Relaxed structures: PtZnAl4

Films of PtZnAl4 with (100) faces were cut to different thicknesses. Each has the bulk's composition, and bare surfaces. The in-plane lattice was held at the bulk's, and all atoms relaxed.

The (100) surface of PtZnAl4 (I422), 6.1 Å film, relaxed in LDA (VASP):
12
Lattice="6.126 0 0 0 4.9669 0 0 0 17.9372" pbc="T T F"
Al 5.117 0.888 6.553
Al 1.009 4.079 6.553
Zn 3.063 2.483 7.061
Pt 3.063 0 7.651
Al 1.004 1.351 8.294
Al 5.122 3.616 8.294
Al 4.067 1.132 9.643
Al 2.059 3.834 9.643
Pt 0 2.483 10.286
Zn 0 0 10.876
Al 2.054 1.596 11.385
Al 4.072 3.371 11.385

The (100) surface of PtZnAl4 (I422), 9.2 Å film, relaxed in LDA (VASP):
18
Lattice="6.126 0 0 0 4.9669 0 0 0 21.0002" pbc="T T F"
Al 5.161 0.919 6.753
Al 0.965 4.048 6.753
Zn 3.063 2.483 7.119
Pt 3.063 0 7.649
Al 1.043 1.378 8.393
Al 5.082 3.588 8.393
Al 4.005 1.28 9.593
Al 2.121 3.687 9.593
Zn 0 0 10.5
Pt 0 2.483 10.5
Al 2.121 1.28 11.407
Al 4.005 3.687 11.407
Al 5.082 1.378 12.608
Al 1.043 3.588 12.608
Pt 3.063 0 13.351
Zn 3.063 2.483 13.881
Al 0.965 0.919 14.248
Al 5.161 4.048 14.248

The (100) surface of PtZnAl4 (I422), 12.3 Å film, relaxed in LDA (VASP):
24
Lattice="6.126 0 0 0 4.9669 0 0 0 24.0632" pbc="T T F"
Al 5.16 0.91 6.666
Al 0.966 4.057 6.666
Zn 3.063 2.483 7.101
Pt 3.063 0 7.593
Al 1.025 1.351 8.383
Al 5.101 3.615 8.383
Al 3.971 1.276 9.58
Al 2.155 3.691 9.58
Zn 0 0 10.507
Pt 0 2.483 10.485
Al 2.113 1.237 11.448
Al 4.013 3.73 11.448
Al 5.175 1.247 12.615
Al 0.95 3.72 12.615
Pt 3.063 0 13.579
Zn 3.063 2.483 13.556
Al 0.908 1.207 14.483
Al 5.218 3.76 14.483
Al 4.088 1.132 15.68
Al 2.038 3.835 15.68
Pt 0 2.483 16.47
Zn 0 0 16.962
Al 2.097 1.573 17.397
Al 4.029 3.394 17.397
